Relaxed structures: Sc4ZrN4

One point defect at a time was put into Sc4ZrN4: Sc vacancy; Zr vacancy. The perfect cell has 36 atoms. Its lattice was held, and the atoms relaxed.

Sc4ZrN4 (I4/m), relaxed in PBEsol:
{"group": "I4/m", "cell": {"a": 7.133, "c": 4.474}, "sites": [["N", "8h", 0.0984, 0.2969, 0], ["Sc", "8h", 0.1088, 0.3131, 0.5], ["Zr", "2a", 0, 0, 0]]}

A neutral Sc vacancy in Sc4ZrN4 (I4/m), 36-atom cell, relaxed in r2SCAN:
35
Lattice="7.193 0 -4.5002 0 7.193 -4.5002 7.193 0 4.5002" pbc="T T T"
Sc 6.388 4.939 -6.76
Sc 9.456 6.438 -6.789
N 7.756 2.196 -4.5
Sc 5.795 2.831 -4.5
Sc 8.503 4.355 -4.5
N 6.469 5.06 -4.5
Sc 4.349 5.92 -4.5
Sc 11.598 5.864 -4.5
N 2.085 6.344 -4.5
N 9.349 6.476 -4.5
Zr 7.232 7.172 -4.5
N 2.909 1.52 -2.357
Sc 8.013 2.23 -2.298
N 12.884 2.89 -2.277
Zr 10.761 3.559 -2.319
N 8.664 4.284 -2.274
N 4.303 5.749 -2.264
Sc 4.916 0.803 -2.225
N 5.691 2.89 -2.224
Zr 3.568 3.559 -2.181
N 1.471 4.284 -2.226
Sc 6.388 4.939 -2.24
N 11.496 5.749 -2.236
Sc 9.456 6.438 -2.211
N 10.102 1.52 -2.143
Zr 0.097 0.051 0
N 5.233 0.671 0
N 12.273 0.713 0
Sc 10.012 1.335 0
N 7.91 2.13 0
Sc 5.865 2.773 0
Sc 8.527 4.353 0
N 6.493 5.061 0
Sc 4.916 0.803 2.225
Sc 8.013 2.23 2.298

A neutral Sc vacancy in Sc4ZrN4 (I4/m), 36-atom cell, relaxed in PBEsol:
35
Lattice="7.1326 0 -4.4736 0 7.1326 -4.4736 7.1326 0 4.4736" pbc="T T T"
Sc 6.34 4.9 -6.72
Sc 9.375 6.385 -6.747
N 7.698 2.174 -4.474
Sc 5.744 2.811 -4.474
Sc 8.437 4.315 -4.474
N 6.416 5.018 -4.474
Sc 11.5 5.813 -4.474
Sc 4.312 5.868 -4.474
N 2.073 6.297 -4.474
N 9.273 6.418 -4.474
Zr 7.172 7.111 -4.474
N 2.881 1.501 -2.338
Sc 7.938 2.211 -2.281
N 12.781 2.864 -2.262
Zr 10.672 3.533 -2.3
N 8.587 4.251 -2.258
Sc 4.878 0.793 -2.213
N 5.649 2.864 -2.212
Zr 3.539 3.533 -2.174
N 1.454 4.251 -2.215
Sc 6.34 4.9 -2.228
N 4.267 5.701 -2.25
N 11.4 5.701 -2.224
Sc 9.375 6.385 -2.201
N 10.013 1.501 -2.136
Zr 0.093 0.048 0
N 5.179 0.67 0
N 12.171 0.707 0
Sc 9.931 1.325 0
N 7.844 2.112 0
Sc 5.81 2.753 0
Sc 8.458 4.313 0
N 6.438 5.022 0
Sc 4.878 0.793 2.213
Sc 7.938 2.211 2.281

A neutral Zr vacancy in Sc4ZrN4 (I4/m), 36-atom cell, relaxed in r2SCAN:
{"group": "I4/m", "cell": {"a": 10.172, "c": 9.0}, "sites": [["N", "8h", 0.0994, 0.196, 0.5], ["N", "8h", 0.1051, 0.2158, 0], ["N", "16i", 0.0974, 0.6985, 0.2471], ["Sc", "8h", 0.0991, 0.7127, 0.5], ["Sc", "8h", 0.1011, 0.7196, 0], ["Sc", "16i", 0.1018, 0.21, 0.2443], ["Zr", "2b", 0, 0, 0.5], ["Zr", "4d", 0, 0.5, 0.25]]}

A neutral Zr vacancy in Sc4ZrN4 (I4/m), 36-atom cell, relaxed in PBEsol:
{"group": "I4/m", "cell": {"a": 10.087, "c": 8.947}, "sites": [["N", "8h", 0.0993, 0.1958, 0.5], ["N", "8h", 0.1044, 0.215, 0], ["N", "16i", 0.0977, 0.6991, 0.2475], ["Sc", "8h", 0.0988, 0.7122, 0.5], ["Sc", "8h", 0.1011, 0.7192, 0], ["Sc", "16i", 0.1025, 0.211, 0.2448], ["Zr", "2b", 0, 0, 0.5], ["Zr", "4d", 0, 0.5, 0.25]]}
